Relaxed structures: Ti2ZrCN2

A uniaxial stress strained Ti2ZrCN2 along [1-100]. Positive strain is tensile. The atoms and the rest of the lattice relaxed, so that the only stress is the imposed one.

Ti2ZrCN2 (P3m1), relaxed in r2SCAN (VASP):
{"group": "P3m1", "cell": {"a": 3.116, "c": 7.602}, "sites": [["C", "1a", 0, 0, 0.4843], ["N", "1b", "1/3", "2/3", 0.1618], ["N", "1c", "2/3", "1/3", 0.8519], ["Ti", "1a", 0, 0, 0.0089], ["Ti", "1c", "2/3", "1/3", 0.328], ["Zr", "1b", "1/3", "2/3", 0.6651]]}

Ti2ZrCN2 (P3m1), -2% uniaxial strain along [1-100], relaxed in r2SCAN (VASP):
{"group": "Cm", "cell": {"a": 5.29, "b": 3.129, "c": 7.643, "beta": 90.13}, "sites": [["C", "2a", 0.499, 0.5, 0.5163], ["N", "2a", 0.1678, 0.5, 0.1475], ["N", "2a", 0.3335, 0, 0.8381], ["Ti", "2a", 0.0005, 0, 0.9916], ["Ti", "2a", 0.1654, 0.5, 0.6717], ["Zr", "2a", 0.3338, 0, 0.3348]]}

Ti2ZrCN2 (P3m1), -2% uniaxial strain along [1-100], relaxed in PBEsol (VASP):
{"group": "Cm", "cell": {"a": 5.249, "b": 3.105, "c": 7.582, "beta": 90.19}, "sites": [["C", "2a", 0.4991, 0.5, 0.5168], ["N", "2a", 0.1677, 0.5, 0.1473], ["N", "2a", 0.3335, 0, 0.8373], ["Ti", "2a", 0.0005, 0, 0.9915], ["Ti", "2a", 0.1655, 0.5, 0.673], ["Zr", "2a", 0.3338, 0, 0.3341]]}

Ti2ZrCN2 (P3m1), -1% uniaxial strain along [1-100], relaxed in r2SCAN (VASP):
{"group": "Cm", "cell": {"a": 5.344, "b": 3.122, "c": 7.622, "beta": 90.05}, "sites": [["C", "2a", 0.4995, 0.5, 0.516], ["N", "2a", 0.1673, 0.5, 0.1478], ["N", "2a", 0.3334, 0, 0.8382], ["Ti", "2a", 0.0002, 0, 0.9914], ["Ti", "2a", 0.166, 0.5, 0.6718], ["Zr", "2a", 0.3336, 0, 0.3349]]}

Ti2ZrCN2 (P3m1), -1% uniaxial strain along [1-100], relaxed in PBEsol (VASP):
{"group": "Cm", "cell": {"a": 5.302, "b": 3.098, "c": 7.56, "beta": 90.09}, "sites": [["C", "2a", 0.4995, 0.5, 0.5165], ["N", "2a", 0.1672, 0.5, 0.1475], ["N", "2a", 0.3334, 0, 0.8374], ["Ti", "2a", 0.0002, 0, 0.9913], ["Ti", "2a", 0.1661, 0.5, 0.6732], ["Zr", "2a", 0.3336, 0, 0.3341]]}

Ti2ZrCN2 (P3m1), +1% uniaxial strain along [1-100], relaxed in r2SCAN (VASP):
{"group": "Cm", "cell": {"a": 5.451, "b": 3.11, "c": 7.584, "beta": 90.02}, "sites": [["C", "2a", 0.4994, 0.5, 0.5154], ["N", "2a", 0.1667, 0.5, 0.8383], ["N", "2a", 0.334, 0, 0.1483], ["Ti", "2a", 0.0002, 0, 0.9909], ["Ti", "2a", 0.3327, 0, 0.6721], ["Zr", "2a", 0.167, 0.5, 0.335]]}

Ti2ZrCN2 (P3m1), +1% uniaxial strain along [1-100], relaxed in PBEsol (VASP):
{"group": "Cm", "cell": {"a": 5.41, "b": 3.086, "c": 7.52, "beta": 90.06}, "sites": [["C", "2a", 0.4995, 0.5, 0.516], ["N", "2a", 0.1667, 0.5, 0.8375], ["N", "2a", 0.3339, 0, 0.148], ["Ti", "2a", 0.0002, 0, 0.9908], ["Ti", "2a", 0.3327, 0, 0.6734], ["Zr", "2a", 0.1669, 0.5, 0.3342]]}

Ti2ZrCN2 (P3m1), +2% uniaxial strain along [1-100], relaxed in r2SCAN (VASP):
{"group": "Cm", "cell": {"a": 5.505, "b": 3.104, "c": 7.566, "beta": 90.0}, "sites": [["C", "2a", 0.4988, 0.5, 0.5151], ["N", "2a", 0.1668, 0.5, 0.8384], ["N", "2a", 0.3348, 0, 0.1486], ["Ti", "2a", 0.0004, 0, 0.9905], ["Ti", "2a", 0.332, 0, 0.6723], ["Zr", "2a", 0.1673, 0.5, 0.3351]]}

Ti2ZrCN2 (P3m1), +2% uniaxial strain along [1-100], relaxed in PBEsol (VASP):
{"group": "Cm", "cell": {"a": 5.463, "b": 3.081, "c": 7.5, "beta": 90.08}, "sites": [["C", "2a", 0.4989, 0.5, 0.5157], ["N", "2a", 0.1668, 0.5, 0.8376], ["N", "2a", 0.3346, 0, 0.1482], ["Ti", "2a", 0.0004, 0, 0.9905], ["Ti", "2a", 0.332, 0, 0.6736], ["Zr", "2a", 0.1672, 0.5, 0.3343]]}

Ti2ZrCN2 (P3m1), +2% uniaxial strain along [1-100], other dimensions held, relaxed in r2SCAN (VASP):
{"group": "Cm", "cell": {"a": 5.505, "b": 3.116, "c": 7.602, "beta": 90.0}, "sites": [["C", "2a", 0.499, 0.5, 0.515], ["N", "2a", 0.1668, 0.5, 0.8385], ["N", "2a", 0.3346, 0, 0.1487], ["Ti", "2a", 0.0003, 0, 0.9906], ["Ti", "2a", 0.3321, 0, 0.672], ["Zr", "2a", 0.1672, 0.5, 0.3352]]}

Ti2ZrCN2 (P3m1), +2% uniaxial strain along [1-100], other dimensions held, relaxed in PBEsol (VASP):
{"group": "Cm", "cell": {"a": 5.463, "b": 3.092, "c": 7.539, "beta": 90.0}, "sites": [["C", "2a", 0.499, 0.5, 0.5156], ["N", "2a", 0.1668, 0.5, 0.8377], ["N", "2a", 0.3345, 0, 0.1484], ["Ti", "2a", 0.0004, 0, 0.9906], ["Ti", "2a", 0.332, 0, 0.6733], ["Zr", "2a", 0.1672, 0.5, 0.3344]]}
